Relaxed structures: HfTi3O8

One point defect at a time was put into HfTi3O8: Ti vacancy (site 2 of 3); Ti interstitial. The perfect cell has 36 atoms. Its lattice was held, and the atoms relaxed.

HfTi3O8 (Cm), relaxed in HSE06:
{"group": "Cm", "cell": {"a": 10.554, "b": 3.832, "c": 7.622, "beta": 110.94}, "sites": [["Hf", "2a", 0.0025, 0, 0.4967], ["O", "2a", 0.0432, 0.5, 0.0215], ["O", "2a", 0.0584, 0.5, 0.5289], ["O", "2a", 0.1986, 0, 0.0994], ["O", "2a", 0.22, 0, 0.6094], ["O", "2a", 0.2891, 0.5, 0.3896], ["O", "2a", 0.29, 0.5, 0.8968], ["O", "2a", 0.4479, 0.5, 0.2131], ["O", "2a", 0.453, 0.5, 0.7338], ["Ti", "2a", 0.2419, 0.5, 0.1233], ["Ti", "2a", 0.2564, 0.5, 0.6368], ["Ti", "2a", 0.4991, 0.5, 0.0007]]}

HfTi3O8 (Cm), relaxed in r2SCAN+rVV10:
{"group": "Cm", "cell": {"a": 10.502, "b": 3.839, "c": 7.642, "beta": 111.07}, "sites": [["Hf", "2a", 0.0023, 0, 0.4969], ["O", "2a", 0.0414, 0.5, 0.0205], ["O", "2a", 0.0564, 0.5, 0.5278], ["O", "2a", 0.2006, 0, 0.1006], ["O", "2a", 0.2209, 0, 0.6099], ["O", "2a", 0.2878, 0.5, 0.3902], ["O", "2a", 0.2889, 0.5, 0.8965], ["O", "2a", 0.4493, 0.5, 0.2148], ["O", "2a", 0.4549, 0.5, 0.7344], ["Ti", "2a", 0.2422, 0.5, 0.1225], ["Ti", "2a", 0.2563, 0.5, 0.6352], ["Ti", "2a", 0.499, 0.5, 0.0007]]}

A neutral Ti vacancy (site 2 of 3) in HfTi3O8 (Cm), 36-atom cell, spin-polarized, relaxed in HSE06:
35
Lattice="2.7761 0 -7.099 5.277 -5.7476 0.0388 -5.277 -5.7476 -0.0388" pbc="T T T"
Ti -2.109 -5.748 -7.055
O 4.758 -7.66 -6.334
O -0.51 -5.748 -6.314
O 4.758 -3.835 -6.334
O 2.506 -7.711 -5.232
O -2.754 -5.748 -5.239
O 2.506 -3.785 -5.232
Ti 4.308 -7.648 -4.493
Ti -0.919 -5.748 -4.526
Ti 4.308 -3.847 -4.493
O 4.609 -5.748 -4.36
O -0.692 -7.657 -4.24
O -0.692 -3.838 -4.24
O 0.854 -9.585 -3.858
O 0.854 -1.91 -3.858
O 0.871 -5.748 -3.715
Hf 1.334 -7.674 -3.542
Hf 6.57 -5.748 -3.49
Hf 1.334 -3.821 -3.542
O 3.277 -7.568 -2.772
O -1.961 -5.748 -2.794
O 3.277 -3.928 -2.772
O 5.871 -5.748 -1.641
O 1.121 -7.923 -1.524
O 1.121 -3.573 -1.524
Ti 2.937 -7.8 -0.871
Ti 2.937 -3.695 -0.871
O -1.68 -7.801 -0.764
O -1.68 -3.694 -0.764
O 3.237 -5.748 -0.706
O 0.022 -5.748 -0.138
O -0.255 -9.657 -0.023
Ti -0.018 -7.515 -0.022
Ti -0.018 -3.98 -0.022
O -0.255 -1.838 -0.023

A neutral Ti vacancy (site 2 of 3) in HfTi3O8 (Cm), 36-atom cell, spin-polarized, relaxed in PBEsol:
35
Lattice="2.7777 0 -7.1101 5.2609 -5.7514 0.0314 -5.2609 -5.7514 -0.0314" pbc="T T T"
Ti -2.415 -5.751 -7.082
O 2.736 -5.751 -7.095
O -0.641 -5.751 -6.414
O 4.818 -7.694 -6.316
O 4.818 -3.809 -6.316
O 2.505 -7.739 -5.223
O -2.766 -5.751 -5.168
O 2.505 -3.764 -5.223
Ti -0.889 -5.751 -4.66
Ti 4.298 -7.672 -4.507
Ti 4.298 -3.831 -4.507
O 4.624 -5.751 -4.411
O -0.66 -7.667 -4.33
O -0.66 -3.835 -4.33
O 0.892 -5.751 -3.803
O 0.842 -9.587 -3.725
O 0.842 -1.916 -3.725
Hf 1.355 -7.668 -3.519
Hf 1.355 -3.835 -3.519
Hf 6.588 -5.751 -3.442
O -1.923 -5.751 -2.864
O 3.314 -7.572 -2.787
O 3.314 -3.931 -2.787
O -4.574 -5.751 -1.657
O 1.156 -7.744 -1.507
O 1.156 -3.759 -1.507
O -1.699 -7.768 -0.856
O -1.699 -3.735 -0.856
Ti 3.059 -7.685 -0.85
Ti 3.059 -3.818 -0.85
O 3.337 -5.751 -0.65
O -0.365 -9.627 -0.044
Ti -0.063 -7.566 -0.05
Ti -0.063 -3.937 -0.05
O -0.365 -1.876 -0.044

A neutral Ti vacancy (site 2 of 3) in HfTi3O8 (Cm), 36-atom cell, spin-polarized, relaxed in r2SCAN:
35
Lattice="2.7845 0 -7.1218 5.2756 -5.7658 0.0321 -5.2756 -5.7658 -0.0321" pbc="T T T"
Ti -2.195 -5.766 -7.061
O -0.557 -5.766 -6.358
O 4.811 -7.695 -6.345
O 4.811 -3.836 -6.345
O 2.514 -7.775 -5.255
O 2.514 -3.757 -5.255
O -2.785 -5.766 -5.237
Ti -0.911 -5.766 -4.55
Ti 4.318 -7.667 -4.502
Ti 4.318 -3.864 -4.502
O 4.625 -5.766 -4.398
O -0.681 -7.679 -4.253
O -0.681 -3.853 -4.253
O 0.869 -9.618 -3.812
O 0.911 -5.766 -3.783
O 0.869 -1.914 -3.812
Hf 1.352 -7.695 -3.552
Hf 1.352 -3.836 -3.552
Hf 6.6 -5.766 -3.483
O 3.298 -7.583 -2.791
O -1.938 -5.766 -2.811
O 3.298 -3.949 -2.791
O 5.792 -5.766 -1.669
O 1.128 -7.877 -1.534
O 1.128 -3.654 -1.534
Ti 2.972 -7.791 -0.859
Ti 2.972 -3.741 -0.859
O -1.705 -7.803 -0.789
O -1.705 -3.729 -0.789
O 3.282 -5.766 -0.669
O -0.272 -9.673 -0.061
O 0.008 -5.766 -0.071
O -0.272 -1.859 -0.061
Ti -0.045 -7.554 -0.042
Ti -0.045 -3.978 -0.042

A neutral Ti vacancy (site 2 of 3) in HfTi3O8 (Cm), 36-atom cell, spin-polarized, relaxed in r2SCAN+rVV10:
35
Lattice="2.7813 0 -7.1182 5.2509 -5.7592 0.0249 -5.2509 -5.7592 -0.0249" pbc="T T T"
Ti -2.181 -5.759 -7.052
O -0.541 -5.759 -6.354
O 4.801 -7.691 -6.344
O 4.801 -3.828 -6.344
O 2.503 -7.766 -5.255
O 2.503 -3.753 -5.255
O -2.771 -5.759 -5.23
Ti 4.306 -7.655 -4.505
Ti -0.9 -5.759 -4.547
Ti 4.306 -3.864 -4.505
O 4.607 -5.759 -4.403
O -0.679 -7.67 -4.246
O -0.679 -3.848 -4.246
O 0.879 -9.609 -3.81
O 0.919 -5.759 -3.782
O 0.879 -1.909 -3.81
Hf 1.351 -7.687 -3.549
Hf 6.585 -5.759 -3.477
Hf 1.351 -3.831 -3.549
O 3.294 -7.57 -2.789
O -1.909 -5.759 -2.796
O 3.294 -3.948 -2.789
O 5.747 -5.759 -1.679
O 1.12 -7.876 -1.535
O 1.12 -3.642 -1.535
Ti 2.962 -7.785 -0.862
Ti 2.962 -3.733 -0.862
O -1.707 -7.782 -0.794
O -1.707 -3.736 -0.794
O 3.265 -5.759 -0.668
O -0.27 -9.655 -0.058
O 0.023 -5.759 -0.072
O -0.27 -1.863 -0.058
Ti -0.048 -7.545 -0.043
Ti -0.048 -3.974 -0.043

A neutral Ti interstitial in HfTi3O8 (Cm), 36-atom cell, relaxed in HSE06:
37
Lattice="2.7761 0 -7.099 5.277 -5.7476 0.0388 -5.277 -5.7476 -0.0388" pbc="T T T"
Ti 2.788 -7.666 -7.072
Ti 2.788 -3.829 -7.072
O 4.653 -7.659 -6.269
O 4.653 -3.836 -6.269
O -0.316 -5.748 -6.231
Ti 1.556 -5.748 -5.622
O -2.747 -5.748 -5.257
O 2.401 -7.504 -5.16
O 2.401 -3.991 -5.16
Ti -0.977 -5.748 -4.454
Ti 4.337 -7.666 -4.398
Ti 4.337 -3.83 -4.398
O -0.63 -7.686 -4.266
O -0.63 -3.81 -4.266
O 4.601 -5.748 -4.24
O 0.86 -9.601 -3.786
O 0.86 -1.894 -3.786
O 0.883 -5.748 -3.588
Hf -3.913 -5.748 -3.516
Hf 1.327 -7.712 -3.39
Hf 1.327 -3.783 -3.39
O -2.01 -5.748 -2.821
O 3.302 -7.674 -2.733
O 3.302 -3.821 -2.733
O 1.177 -7.85 -1.45
O -4.205 -5.748 -1.473
O 1.177 -3.645 -1.45
Ti -2.263 -5.748 -0.854
Ti 3.025 -7.744 -0.762
Ti 3.025 -3.751 -0.762
O -1.853 -7.68 -0.706
O 3.382 -5.748 -0.67
O -1.853 -3.816 -0.706
O -0.234 -5.748 -0.334
O -0.462 -9.584 -0.06
O -0.462 -1.911 -0.06
Ti 5.093 -5.748 0.016

A neutral Ti interstitial in HfTi3O8 (Cm), 36-atom cell, relaxed in PBEsol:
37
Lattice="2.7777 0 -7.1101 5.2609 -5.7514 0.0314 -5.2609 -5.7514 -0.0314" pbc="T T T"
Ti 2.796 -7.694 -7.086
Ti 2.796 -3.809 -7.086
O 4.646 -7.666 -6.287
O -0.296 -5.751 -6.26
O 4.646 -3.836 -6.287
Ti 1.545 -5.751 -5.598
O -2.736 -5.751 -5.263
O 2.384 -7.498 -5.173
O 2.384 -4.005 -5.173
Ti -0.959 -5.751 -4.461
Ti 4.324 -7.671 -4.405
Ti 4.324 -3.832 -4.405
O -0.625 -7.687 -4.268
O -0.625 -3.816 -4.268
O 4.59 -5.751 -4.246
O 0.884 -9.607 -3.81
O 0.884 -1.896 -3.81
O 0.904 -5.751 -3.576
Hf -3.893 -5.751 -3.527
Hf 1.329 -7.72 -3.395
Hf 1.329 -3.783 -3.395
O -1.993 -5.751 -2.809
O 3.297 -7.678 -2.734
O 3.297 -3.825 -2.734
O 1.157 -7.873 -1.456
O -4.185 -5.751 -1.481
O 1.157 -3.629 -1.456
Ti -2.255 -5.751 -0.883
Ti 3.014 -7.743 -0.768
Ti 3.014 -3.76 -0.768
O -1.843 -7.672 -0.704
O 3.356 -5.751 -0.677
O -1.843 -3.831 -0.704
O -0.249 -5.751 -0.29
O -0.442 -9.586 -0.047
Ti 5.075 -5.751 0.008
O -0.442 -1.917 -0.047

A neutral Ti interstitial in HfTi3O8 (Cm), 36-atom cell, relaxed in r2SCAN:
37
Lattice="2.7845 0 -7.1218 5.2756 -5.7658 0.0321 -5.2756 -5.7658 -0.0321" pbc="T T T"
Ti 2.808 -7.715 -7.1
Ti 2.808 -3.817 -7.1
O 4.662 -7.689 -6.295
O -0.316 -5.766 -6.267
O 4.662 -3.843 -6.295
Ti 1.544 -5.766 -5.627
O -2.753 -5.766 -5.27
O 2.394 -7.509 -5.178
O 2.394 -4.023 -5.178
Ti -0.974 -5.766 -4.465
Ti 4.336 -7.692 -4.411
Ti 4.336 -3.84 -4.411
O -0.624 -7.705 -4.275
O 4.604 -5.766 -4.254
O -0.624 -3.827 -4.275
O 0.883 -9.629 -3.808
O 0.883 -1.903 -3.808
O 0.909 -5.766 -3.595
Hf 6.638 -5.766 -3.47
Hf 1.331 -7.74 -3.399
Hf 1.331 -3.792 -3.399
O -2.008 -5.766 -2.819
O 3.306 -7.702 -2.741
O 3.306 -3.829 -2.741
O 1.165 -7.887 -1.462
O -4.206 -5.766 -1.489
O 1.165 -3.645 -1.462
Ti -2.268 -5.766 -0.881
Ti 3.027 -7.765 -0.765
Ti 3.027 -3.767 -0.765
O -1.847 -7.69 -0.698
O 3.373 -5.766 -0.676
O -1.847 -3.841 -0.698
O -0.24 -5.766 -0.295
O -0.444 -9.611 -0.048
Ti 5.096 -5.766 0.01
O -0.444 -1.921 -0.048

A neutral Ti interstitial in HfTi3O8 (Cm), 36-atom cell, relaxed in r2SCAN+rVV10:
37
Lattice="2.7813 0 -7.1182 5.2509 -5.7592 0.0249 -5.2509 -5.7592 -0.0249" pbc="T T T"
Ti 2.806 -7.705 -7.095
Ti 2.806 -3.814 -7.095
O 4.656 -7.673 -6.295
O -0.318 -5.759 -6.266
O 4.656 -3.846 -6.295
Ti 1.545 -5.759 -5.621
O -2.742 -5.759 -5.258
O 2.387 -7.506 -5.177
O 2.387 -4.012 -5.177
Ti -0.966 -5.759 -4.459
Ti 4.318 -7.684 -4.414
Ti 4.318 -3.835 -4.414
O -0.625 -7.696 -4.274
O 4.576 -5.759 -4.256
O -0.625 -3.823 -4.274
O 0.89 -9.617 -3.814
O 0.89 -1.902 -3.814
O 0.909 -5.759 -3.587
Hf 6.608 -5.759 -3.476
Hf 1.33 -7.731 -3.397
Hf 1.33 -3.787 -3.397
O -1.988 -5.759 -2.81
O 3.302 -7.69 -2.737
O 3.302 -3.828 -2.737
O 1.158 -7.89 -1.463
O -4.188 -5.759 -1.488
O 1.158 -3.628 -1.463
Ti -2.255 -5.759 -0.878
Ti 3.016 -7.752 -0.768
Ti 3.016 -3.767 -0.768
O -1.84 -7.682 -0.696
O 3.358 -5.759 -0.683
O -1.84 -3.837 -0.696
O -0.23 -5.759 -0.295
O -0.434 -9.601 -0.039
Ti 5.082 -5.759 0.009
O -0.434 -1.917 -0.039
